Relaxed structures: Al2NP

Hydrostatic pressure was applied to Al2NP. The atoms and the lattice relaxed at each pressure.

Al2NP (R3m), relaxed in vdW-DF2 (VASP):
{"group": "R3m", "cell": {"a": 3.54, "c": 17.595}, "sites": [["Al", "3a", 0, 0, 0.0139], ["Al", "3a", 0, 0, 0.489], ["N", "3a", 0, 0, 0.1234], ["P", "3a", 0, 0, 0.6237]]}

Al2NP (R3m), relaxed in PBEsol+D3(BJ) (Quantum ESPRESSO):
{"group": "R3m", "cell": {"a": 3.411, "c": 17.349}, "sites": [["Al", "3a", 0, 0, 0.0161], ["Al", "3a", 0, 0, 0.4874], ["N", "3a", 0, 0, 0.1251], ["P", "3a", 0, 0, 0.6214]]}

Al2NP (R3m), relaxed in revTPSS (VASP):
{"group": "R3m", "cell": {"a": 3.462, "c": 17.413}, "sites": [["Al", "3a", 0, 0, 0.5124], ["Al", "3a", 0, 0, 0.9846], ["N", "3a", 0, 0, 0.8753], ["P", "3a", 0, 0, 0.3777]]}

Al2NP (R3m), relaxed in r2SCAN0 (VASP):
{"group": "R3m", "cell": {"a": 3.439, "c": 17.293}, "sites": [["Al", "3a", 0, 0, 0.512], ["Al", "3a", 0, 0, 0.9848], ["N", "3a", 0, 0, 0.8758], ["P", "3a", 0, 0, 0.3774]]}

Al2NP (R3m), at 2.5 GPa, relaxed in r2SCAN (VASP):
{"group": "R3m", "cell": {"a": 3.433, "c": 17.27}, "sites": [["Al", "3a", 0, 0, 0.0152], ["Al", "3a", 0, 0, 0.4879], ["N", "3a", 0, 0, 0.1245], ["P", "3a", 0, 0, 0.6224]]}

Al2NP (R3m), at 2.5 GPa, relaxed in PBEsol (VASP):
{"group": "R3m", "cell": {"a": 3.414, "c": 17.366}, "sites": [["Al", "3a", 0, 0, 0.0161], ["Al", "3a", 0, 0, 0.4874], ["N", "3a", 0, 0, 0.1251], ["P", "3a", 0, 0, 0.6214]]}

Al2NP (R3m), at 2.5 GPa, relaxed in vdW-DF2 (VASP):
{"group": "R3m", "cell": {"a": 3.509, "c": 17.488}, "sites": [["Al", "3a", 0, 0, 0.5111], ["Al", "3a", 0, 0, 0.9859], ["N", "3a", 0, 0, 0.8763], ["P", "3a", 0, 0, 0.3767]]}

Al2NP (R3m), at 2.5 GPa, relaxed in PBEsol+D3(BJ) (Quantum ESPRESSO):
{"group": "R3m", "cell": {"a": 3.386, "c": 17.265}, "sites": [["Al", "3a", 0, 0, 0.5126], ["Al", "3a", 0, 0, 0.9838], ["N", "3a", 0, 0, 0.8747], ["P", "3a", 0, 0, 0.3789]]}

Al2NP (R3m), at 2.5 GPa, relaxed in revTPSS (VASP):
{"group": "R3m", "cell": {"a": 3.426, "c": 17.364}, "sites": [["Al", "3a", 0, 0, 0.5126], ["Al", "3a", 0, 0, 0.9841], ["N", "3a", 0, 0, 0.875], ["P", "3a", 0, 0, 0.3783]]}

Al2NP (R3m), at 2.5 GPa, relaxed in r2SCAN0 (VASP):
{"group": "R3m", "cell": {"a": 3.415, "c": 17.213}, "sites": [["Al", "3a", 0, 0, 0.0153], ["Al", "3a", 0, 0, 0.488], ["N", "3a", 0, 0, 0.1244], ["P", "3a", 0, 0, 0.6223]]}

Al2NP (R3m), at 2.5 GPa, relaxed in HSE06 (VASP):
{"group": "R3m", "cell": {"a": 3.429, "c": 17.254}, "sites": [["Al", "3a", 0, 0, 0.5121], ["Al", "3a", 0, 0, 0.9848], ["N", "3a", 0, 0, 0.8755], ["P", "3a", 0, 0, 0.3777]]}

Al2NP (R3m), at 2.5 GPa, relaxed in LDA (SIESTA):
{"group": "R3m", "cell": {"a": 3.393, "c": 17.278}, "sites": [["Al", "3a", 0, 0, 0.0161], ["Al", "3a", 0, 0, 0.4875], ["N", "3a", 0, 0, 0.1249], ["P", "3a", 0, 0, 0.6215]]}

Al2NP (R3m), at 5 GPa, relaxed in r2SCAN (VASP):
{"group": "R3m", "cell": {"a": 3.409, "c": 17.192}, "sites": [["Al", "3a", 0, 0, 0.5121], ["Al", "3a", 0, 0, 0.9846], ["N", "3a", 0, 0, 0.8753], ["P", "3a", 0, 0, 0.3779]]}

Al2NP (R3m), at 5 GPa, relaxed in PBEsol (VASP):
{"group": "R3m", "cell": {"a": 3.39, "c": 17.287}, "sites": [["Al", "3a", 0, 0, 0.0163], ["Al", "3a", 0, 0, 0.4873], ["N", "3a", 0, 0, 0.1253], ["P", "3a", 0, 0, 0.6211]]}

Al2NP (R3m), at 5 GPa, relaxed in vdW-DF2 (VASP):
{"group": "R3m", "cell": {"a": 3.48, "c": 17.391}, "sites": [["Al", "3a", 0, 0, 0.5112], ["Al", "3a", 0, 0, 0.9857], ["N", "3a", 0, 0, 0.876], ["P", "3a", 0, 0, 0.377]]}

Al2NP (R3m), at 5 GPa, relaxed in PBEsol+D3(BJ) (Quantum ESPRESSO):
{"group": "R3m", "cell": {"a": 3.359, "c": 17.207}, "sites": [["Al", "3a", 0, 0, 0.5127], ["Al", "3a", 0, 0, 0.9835], ["N", "3a", 0, 0, 0.8745], ["P", "3a", 0, 0, 0.3793]]}

Al2NP (R3m), at 5 GPa, relaxed in revTPSS (VASP):
{"group": "R3m", "cell": {"a": 3.398, "c": 17.295}, "sites": [["Al", "3a", 0, 0, 0.0162], ["Al", "3a", 0, 0, 0.4873], ["N", "3a", 0, 0, 0.1252], ["P", "3a", 0, 0, 0.6213]]}

Al2NP (R3m), at 5 GPa, relaxed in r2SCAN0 (VASP):
{"group": "R3m", "cell": {"a": 3.392, "c": 17.138}, "sites": [["Al", "3a", 0, 0, 0.0155], ["Al", "3a", 0, 0, 0.4879], ["N", "3a", 0, 0, 0.1246], ["P", "3a", 0, 0, 0.6221]]}

Al2NP (R3m), at 5 GPa, relaxed in HSE06 (VASP):
{"group": "R3m", "cell": {"a": 3.406, "c": 17.176}, "sites": [["Al", "3a", 0, 0, 0.5122], ["Al", "3a", 0, 0, 0.9847], ["N", "3a", 0, 0, 0.8753], ["P", "3a", 0, 0, 0.3779]]}

Al2NP (R3m), at 5 GPa, relaxed in LDA (SIESTA):
{"group": "R3m", "cell": {"a": 3.367, "c": 17.208}, "sites": [["Al", "3a", 0, 0, 0.0163], ["Al", "3a", 0, 0, 0.4874], ["N", "3a", 0, 0, 0.1251], ["P", "3a", 0, 0, 0.6212]]}

Al2NP (R3m), at 7.5 GPa, relaxed in r2SCAN (VASP):
{"group": "R3m", "cell": {"a": 3.387, "c": 17.118}, "sites": [["Al", "3a", 0, 0, 0.0155], ["Al", "3a", 0, 0, 0.4878], ["N", "3a", 0, 0, 0.1249], ["P", "3a", 0, 0, 0.6218]]}

Al2NP (R3m), at 7.5 GPa, relaxed in PBEsol (VASP):
{"group": "R3m", "cell": {"a": 3.364, "c": 17.228}, "sites": [["Al", "3a", 0, 0, 0.5127], ["Al", "3a", 0, 0, 0.9834], ["N", "3a", 0, 0, 0.8745], ["P", "3a", 0, 0, 0.3793]]}

Al2NP (R3m), at 7.5 GPa, relaxed in vdW-DF2 (VASP):
{"group": "R3m", "cell": {"a": 3.455, "c": 17.303}, "sites": [["Al", "3a", 0, 0, 0.0144], ["Al", "3a", 0, 0, 0.4887], ["N", "3a", 0, 0, 0.1242], ["P", "3a", 0, 0, 0.6227]]}

Al2NP (R3m), at 7.5 GPa, relaxed in PBEsol+D3(BJ) (Quantum ESPRESSO):
{"group": "R3m", "cell": {"a": 3.336, "c": 17.139}, "sites": [["Al", "3a", 0, 0, 0.5128], ["Al", "3a", 0, 0, 0.9833], ["N", "3a", 0, 0, 0.8743], ["P", "3a", 0, 0, 0.3796]]}

Al2NP (R3m), at 7.5 GPa, relaxed in revTPSS (VASP):
{"group": "R3m", "cell": {"a": 3.374, "c": 17.225}, "sites": [["Al", "3a", 0, 0, 0.5127], ["Al", "3a", 0, 0, 0.9836], ["N", "3a", 0, 0, 0.8746], ["P", "3a", 0, 0, 0.3791]]}

Al2NP (R3m), at 7.5 GPa, relaxed in r2SCAN0 (VASP):
{"group": "R3m", "cell": {"a": 3.372, "c": 17.068}, "sites": [["Al", "3a", 0, 0, 0.5122], ["Al", "3a", 0, 0, 0.9844], ["N", "3a", 0, 0, 0.8752], ["P", "3a", 0, 0, 0.3782]]}

Al2NP (R3m), at 7.5 GPa, relaxed in HSE06 (VASP):
{"group": "R3m", "cell": {"a": 3.384, "c": 17.102}, "sites": [["Al", "3a", 0, 0, 0.5122], ["Al", "3a", 0, 0, 0.9845], ["N", "3a", 0, 0, 0.8751], ["P", "3a", 0, 0, 0.3782]]}

Al2NP (R3m), at 7.5 GPa, relaxed in LDA (SIESTA):
{"group": "R3m", "cell": {"a": 3.343, "c": 17.146}, "sites": [["Al", "3a", 0, 0, 0.0166], ["Al", "3a", 0, 0, 0.4873], ["N", "3a", 0, 0, 0.1253], ["P", "3a", 0, 0, 0.6208]]}

Al2NP (R3m), at 10 GPa, relaxed in r2SCAN (VASP):
{"group": "R3m", "cell": {"a": 3.367, "c": 17.051}, "sites": [["Al", "3a", 0, 0, 0.0156], ["Al", "3a", 0, 0, 0.4877], ["N", "3a", 0, 0, 0.1251], ["P", "3a", 0, 0, 0.6216]]}

Al2NP (R3m), at 10 GPa, relaxed in PBEsol (VASP):
{"group": "R3m", "cell": {"a": 3.342, "c": 17.163}, "sites": [["Al", "3a", 0, 0, 0.0167], ["Al", "3a", 0, 0, 0.4872], ["N", "3a", 0, 0, 0.1256], ["P", "3a", 0, 0, 0.6204]]}

Al2NP (R3m), at 10 GPa, relaxed in vdW-DF2 (VASP):
{"group": "R3m", "cell": {"a": 3.431, "c": 17.221}, "sites": [["Al", "3a", 0, 0, 0.0146], ["Al", "3a", 0, 0, 0.4886], ["N", "3a", 0, 0, 0.1244], ["P", "3a", 0, 0, 0.6224]]}

Al2NP (R3m), at 10 GPa, relaxed in PBEsol+D3(BJ) (Quantum ESPRESSO):
{"group": "R3m", "cell": {"a": 3.302, "c": 17.145}, "sites": [["Al", "3a", 0, 0, 0.5129], ["Al", "3a", 0, 0, 0.9826], ["N", "3a", 0, 0, 0.8742], ["P", "3a", 0, 0, 0.3803]]}

Al2NP (R3m), at 10 GPa, relaxed in revTPSS (VASP):
{"group": "R3m", "cell": {"a": 3.35, "c": 17.169}, "sites": [["Al", "3a", 0, 0, 0.5128], ["Al", "3a", 0, 0, 0.9834], ["N", "3a", 0, 0, 0.8744], ["P", "3a", 0, 0, 0.3794]]}

Al2NP (R3m), at 10 GPa, relaxed in r2SCAN0 (VASP):
{"group": "R3m", "cell": {"a": 3.351, "c": 17.006}, "sites": [["Al", "3a", 0, 0, 0.5122], ["Al", "3a", 0, 0, 0.9843], ["N", "3a", 0, 0, 0.8751], ["P", "3a", 0, 0, 0.3784]]}

Al2NP (R3m), at 10 GPa, relaxed in HSE06 (VASP):
{"group": "R3m", "cell": {"a": 3.362, "c": 17.038}, "sites": [["Al", "3a", 0, 0, 0.5123], ["Al", "3a", 0, 0, 0.9843], ["N", "3a", 0, 0, 0.8749], ["P", "3a", 0, 0, 0.3785]]}

Al2NP (R3m), at 10 GPa, relaxed in LDA (SIESTA):
{"group": "R3m", "cell": {"a": 3.321, "c": 17.086}, "sites": [["Al", "3a", 0, 0, 0.5127], ["Al", "3a", 0, 0, 0.9832], ["N", "3a", 0, 0, 0.8745], ["P", "3a", 0, 0, 0.3795]]}
